Relaxed structures: La2HfO5

In La2HfO5, one La atom in 8 was replaced by Y or Zr. All runs used one cell of 32 atoms, in which the atoms and the lattice relaxed.

La2HfO5 (Cmcm), relaxed in HSE06:
{"group": "Cmcm", "cell": {"a": 4.194, "b": 11.969, "c": 11.147}, "sites": [["Hf", "4c", 0, 0.1694, 0.25], ["La", "8f", 0, 0.1387, 0.5713], ["O", "4c", 0, 0.2823, 0.75], ["O", "8f", 0, 0.0503, 0.1203], ["O", "8f", 0, 0.2812, 0.0965]]}

La2HfO5 (started in Cmcm), relaxed in HISS:
{"group": "P2_1/m", "cell": {"a": 4.189, "b": 11.133, "c": 6.336, "beta": 109.27}, "sites": [["Hf", "2e", 0.1693, 0.25, 0.3384], ["La", "4f", 0.1389, 0.5716, 0.2774], ["O", "2e", 0.2825, 0.75, 0.5651], ["O", "4f", 0.0506, 0.1204, 0.1008], ["O", "4f", 0.2807, 0.0969, 0.5616]]}

Y substituting for La in La2HfO5 (Cmcm), 1 in 8, relaxed in HSE06:
32
Lattice="-2.0843 5.9332 -0.0242 8.3616 0.0085 -0.0013 -4.1791 0.0409 -11.1079" pbc="T T T"
Y -4.186 1.761 -10.376
La 0.018 1.677 -10.33
O -2.143 2.55 -10.071
O 2.151 2.649 -10.089
O -2.064 5.354 -9.793
O 2.074 5.527 -9.736
O -4.181 3.341 -8.404
O 0.008 3.371 -8.394
Hf -2.096 3.919 -8.37
Hf 2.099 3.98 -8.375
O -2.106 5.338 -6.915
O 2.113 5.339 -6.887
O -2.078 2.595 -6.658
O 2.087 2.618 -6.675
La 0.012 1.652 -6.351
La 4.179 1.657 -6.408
La -2.091 4.288 -4.776
La 2.096 4.308 -4.769
O 0.005 3.346 -4.482
O 4.182 3.356 -4.5
O 0.004 0.598 -4.177
O 4.185 0.625 -4.243
Hf -0.006 2.033 -2.755
Hf 4.194 2.028 -2.788
O 2.091 2.601 -2.767
O 6.279 2.619 -2.781
O 4.194 0.59 -1.361
O -0.006 0.672 -1.246
O 4.201 3.35 -1.065
O -0.012 3.352 -1.017
La 2.094 4.274 -0.81
La 6.273 4.356 -0.765

Y substituting for La in La2HfO5 (Cmcm), 1 in 8, relaxed in PBEsol:
32
Lattice="-2.072 5.9228 -0.0246 8.323 0.0123 -0.0013 -4.1598 0.0401 -11.0255" pbc="T T T"
La 0.021 1.676 -10.252
Y -4.166 1.758 -10.299
O -2.13 2.553 -10.009
O 2.141 2.654 -10.026
O -2.051 5.347 -9.724
O 2.065 5.526 -9.664
O -4.161 3.33 -8.342
O 0.01 3.365 -8.329
Hf -2.085 3.91 -8.308
Hf 2.091 3.974 -8.312
O -2.099 5.332 -6.861
O 2.107 5.336 -6.83
O -2.067 2.6 -6.593
O 2.079 2.628 -6.61
La 4.162 1.659 -6.362
La 0.014 1.652 -6.306
La -2.081 4.281 -4.739
La 2.088 4.302 -4.731
O 0.005 3.332 -4.465
O 4.164 3.341 -4.483
O 0.005 0.596 -4.153
O 4.17 0.624 -4.215
Hf 4.177 2.028 -2.768
O 6.25 2.623 -2.759
Hf -0.005 2.032 -2.737
O 2.083 2.598 -2.748
O 4.177 0.587 -1.347
O -0.005 0.665 -1.239
O -0.011 3.341 -1.001
O 4.183 3.336 -1.042
La 2.085 4.265 -0.805
La 6.245 4.351 -0.762

Y substituting for La in La2HfO5 (Cmcm), 1 in 8, relaxed in r2SCAN:
32
Lattice="-2.0774 5.9574 -0.0272 8.3632 0.0188 -0.0013 -4.1798 0.0417 -11.103" pbc="T T T"
Y -4.184 1.774 -10.368
La 0.024 1.689 -10.321
O -2.139 2.567 -10.067
O 2.155 2.678 -10.086
O -2.059 5.379 -9.79
O 2.077 5.57 -9.724
O -4.179 3.371 -8.405
O 0.012 3.41 -8.392
Hf -2.093 3.943 -8.369
Hf 2.102 4.011 -8.373
O -2.109 5.361 -6.916
O 2.118 5.364 -6.882
O -2.073 2.612 -6.66
O 2.092 2.641 -6.678
La 0.018 1.66 -6.354
La 4.185 1.669 -6.417
La -2.09 4.307 -4.77
La 2.099 4.334 -4.76
O 0.007 3.355 -4.48
O 4.186 3.37 -4.499
O 0.009 0.602 -4.173
O 4.194 0.637 -4.243
Hf -0.002 2.038 -2.754
Hf 4.201 2.038 -2.789
O 2.095 2.597 -2.766
O 6.283 2.623 -2.78
O 4.202 0.598 -1.364
O -0.002 0.677 -1.246
O 4.206 3.364 -1.067
O -0.01 3.364 -1.019
La 2.097 4.296 -0.818
La 6.276 4.388 -0.772

Y substituting for La in La2HfO5 (Cmcm), 1 in 8, relaxed in HISS:
32
Lattice="-2.08 5.929 -0.0254 8.3509 0.0109 -0.0012 -4.1738 0.0421 -11.0922" pbc="T T T"
Y -4.18 1.765 -10.358
La 0.019 1.677 -10.314
O -2.138 2.556 -10.054
O 2.148 2.657 -10.071
O -2.06 5.351 -9.779
O 2.072 5.529 -9.72
O -4.175 3.34 -8.396
O 0.009 3.373 -8.382
Hf -2.091 3.919 -8.36
Hf 2.097 3.982 -8.364
O -2.102 5.335 -6.907
O 2.11 5.336 -6.877
O -2.074 2.599 -6.654
O 2.085 2.624 -6.671
La 4.175 1.657 -6.403
La 0.013 1.653 -6.345
La -2.088 4.286 -4.768
La 2.094 4.306 -4.76
O 0.005 3.339 -4.471
O 4.178 3.35 -4.49
O 0.005 0.599 -4.17
O 4.182 0.628 -4.238
Hf 4.19 2.026 -2.785
O 2.088 2.597 -2.764
O 6.271 2.618 -2.777
Hf -0.005 2.03 -2.75
O 4.19 0.591 -1.361
O -0.005 0.674 -1.243
O 4.196 3.344 -1.07
O -0.012 3.345 -1.019
La 2.092 4.272 -0.812
La 6.265 4.356 -0.768

Zr substituting for La in La2HfO5 (Cmcm), 1 in 8, spin-polarized, relaxed in HSE06:
32
Lattice="-2.0204 5.924 -0.0348 8.2639 0.0657 -0.0055 -4.1241 0.0341 -11.0531" pbc="T T T"
La 0.055 1.683 -10.305
Zr -4.12 1.771 -10.346
O -2.195 2.403 -10.003
O 2.234 2.615 -10.037
O -2.053 5.336 -9.795
O 2.092 5.728 -9.689
O 0.036 3.42 -8.455
O -4.124 3.35 -8.425
Hf -2.063 3.927 -8.347
Hf 2.081 4.049 -8.331
O -2.045 5.299 -6.885
O 2.028 5.375 -6.853
O -2.023 2.57 -6.689
O 2.086 2.679 -6.712
La 0.042 1.635 -6.355
La 4.16 1.712 -6.397
La -2.004 4.294 -4.703
La 2.043 4.368 -4.699
O 0.038 3.205 -4.602
O 4.148 3.427 -4.471
O 4.244 0.707 -4.256
O -0.047 0.599 -4.109
Hf 0.023 2.065 -2.755
Hf 4.188 2.073 -2.785
O 2.088 2.582 -2.741
O 6.249 2.707 -2.746
O 4.287 0.654 -1.351
O -0.034 0.748 -1.111
O 4.178 3.411 -1.05
La 2.044 4.328 -0.893
O 0.011 3.224 -0.776
La 6.263 4.44 -0.821

Zr substituting for La in La2HfO5 (Cmcm), 1 in 8, spin-polarized, relaxed in PBEsol:
32
Lattice="-1.9604 5.8897 -0.0365 8.2303 0.1376 -0.0013 -4.1123 0 -10.9734" pbc="T T T"
Zr -4.081 1.738 -10.261
La 0.086 1.676 -10.224
O 2.237 2.654 -9.977
O -2.155 2.392 -9.946
O -2.014 5.304 -9.73
O 2.123 5.743 -9.606
O -4.089 3.299 -8.369
O 0.056 3.413 -8.384
Hf -2.039 3.899 -8.286
Hf 2.081 4.062 -8.264
O -2.058 5.278 -6.837
O 1.975 5.389 -6.793
O -1.981 2.563 -6.619
O 2.111 2.713 -6.637
La 4.178 1.743 -6.355
La 0.083 1.634 -6.31
La -1.993 4.259 -4.679
La 2.054 4.371 -4.664
O 0.054 3.211 -4.559
O 4.149 3.43 -4.458
O 4.299 0.727 -4.229
O 0.006 0.598 -4.098
Hf 4.206 2.095 -2.765
Hf 0.056 2.056 -2.736
O 2.111 2.587 -2.724
O 6.247 2.756 -2.722
O 4.303 0.668 -1.338
O -0.003 0.74 -1.106
O 4.185 3.414 -1.023
La 2.061 4.321 -0.882
O 0.029 3.224 -0.796
La 6.244 4.48 -0.805

Zr substituting for La in La2HfO5 (Cmcm), 1 in 8, spin-polarized, relaxed in r2SCAN:
32
Lattice="-1.8911 5.9004 -0.0452 8.2499 0.2411 0.0049 -4.1298 -0.0385 -11.04" pbc="T T T"
Zr -4.059 1.717 -10.328
La 0.129 1.697 -10.286
O -2.136 2.377 -9.99
O 2.274 2.723 -10.025
O -1.986 5.319 -9.793
O 2.169 5.834 -9.649
O -4.075 3.308 -8.42
O 0.083 3.463 -8.444
Hf -2.03 3.915 -8.344
Hf 2.099 4.137 -8.308
O -2.079 5.289 -6.889
O 1.928 5.457 -6.829
O -1.94 2.555 -6.687
O 2.159 2.767 -6.695
La 0.138 1.64 -6.353
La 4.237 1.801 -6.401
La -1.98 4.262 -4.715
La 2.07 4.439 -4.677
O 0.081 3.21 -4.592
O 4.183 3.503 -4.471
O 4.398 0.789 -4.254
O 0.072 0.593 -4.103
Hf 0.107 2.064 -2.754
Hf 4.271 2.152 -2.783
O 2.159 2.597 -2.738
O 6.307 2.848 -2.736
O 4.39 0.729 -1.351
O 0.051 0.752 -1.109
O 4.224 3.488 -1.044
La 2.084 4.388 -0.908
O 0.058 3.242 -0.795
La 6.282 4.595 -0.815

Zr substituting for La in La2HfO5 (Cmcm), 1 in 8, spin-polarized, relaxed in HISS:
32
Lattice="-2.0095 5.9165 -0.0379 8.2519 0.0768 -0.0047 -4.1192 0.0341 -11.0319" pbc="T T T"
La 0.061 1.687 -10.287
Zr -4.111 1.782 -10.318
O -2.185 2.412 -9.987
O 2.229 2.635 -10.02
O -2.048 5.332 -9.776
O 2.095 5.742 -9.663
O -4.115 3.33 -8.426
O 0.039 3.427 -8.439
Hf -2.055 3.923 -8.336
Hf 2.078 4.055 -8.319
O -2.048 5.292 -6.877
O 2.022 5.372 -6.839
O -2.016 2.573 -6.684
O 2.088 2.686 -6.707
La 4.159 1.715 -6.388
La 0.047 1.634 -6.345
La -1.998 4.288 -4.695
La 2.041 4.367 -4.687
O 0.041 3.196 -4.589
O 4.145 3.424 -4.46
O 4.25 0.712 -4.248
O -0.047 0.599 -4.098
Hf 4.189 2.076 -2.781
Hf 0.027 2.059 -2.745
O 2.088 2.579 -2.736
O 6.246 2.716 -2.74
O 4.297 0.66 -1.35
O -0.035 0.755 -1.102
O 4.175 3.41 -1.056
La 2.044 4.328 -0.897
O 0.014 3.221 -0.773
La 6.255 4.452 -0.824
